Crystal record: Sc3Fe2Cu6Ni (R-3m)

Sc3Fe2Cu6Ni was built from Y3Fe2Co6Ni (R-3m) by replacing Y by Sc, then replacing Co by Cu.

PBEsol: plane-wave DFT (VASP), gave the structure
PET-OMat-S: machine-learned potential, relaxed for itself

Computing times, on virtual CPUs of a shared Intel Xeon server
Method | k-points | One run
PBEsol (VASP) | 8×8×8 | not given
PET-OMat-S | n/a | under 1 s on 1 CPU
PBEsol+DMFT (w2dynamics) | 8×8×8 | 8 min on 16 CPUs
One run is the wall time to compute the 12-atom cell from scratch, at fixed geometry with those k-points, plus any analysis of its bands, orbitals and charges, which differs between methods. DMFT's k-points and times are for primitive cells, which can have fewer atoms, and one run covers its bands and all the iterations of its loop.

The density of states is a broadened average over interpolated bands, and can be 20% or more from the value at the Fermi level itself. Bulk Sc3Fe2Cu6Ni was computed with parallel spins. At its relaxed geometry under PBEsol, one antiparallel start ends about 210 meV per magnetic atom higher, and no other order was tried.

data_Sc3Fe2Cu6Ni
_symmetry_space_group_name_H-M 'R-3m'
_symmetry_Int_Tables_number 166
_cell_length_a 4.816
_cell_length_b 4.816
_cell_length_c 24.486
_cell_angle_alpha 90
_cell_angle_beta 90
_cell_angle_gamma 120
loop_
_atom_site_label
_atom_site_fract_x
_atom_site_fract_y
_atom_site_fract_z
Fe1 0 0 0.3331
Cu1 0.5007 0.0015 0.0835
Ni1 0 0 0.5
Sc1 0 0 0
Sc2 0 0 0.1406

Property | PBEsol | PET-OMat-S
Formation energy (eV/atom) | −0.150 | −0.154
Spin moment per atom (μB) | 0.32 | n/a
Volume per atom (Å³) | 13.66 | 14.20
Bulk modulus (GPa) | n/a | 116
Density of states within 0.4 eV of E_F (states/eV per atom) | 0.79 | n/a

It has no band gap in PBEsol. Dynamical mean-field theory (PBEsol+DMFT in w2dynamics; U = 6.6 eV and J = 0.82 eV on Fe d; U = 8.5 eV and J = 0.93 eV on Ni d) describes the paramagnet at 600 K. Such results depend on U and J. The paramagnet is a metal whose quasiparticles are damped, so its mass enhancement is rough. It has a mass enhancement of 2.5 and unscreened d moments of up to 1.6 μB.

At 0 K, PET-OMat-S finds no imaginary vibration in a supercell of 48 atoms.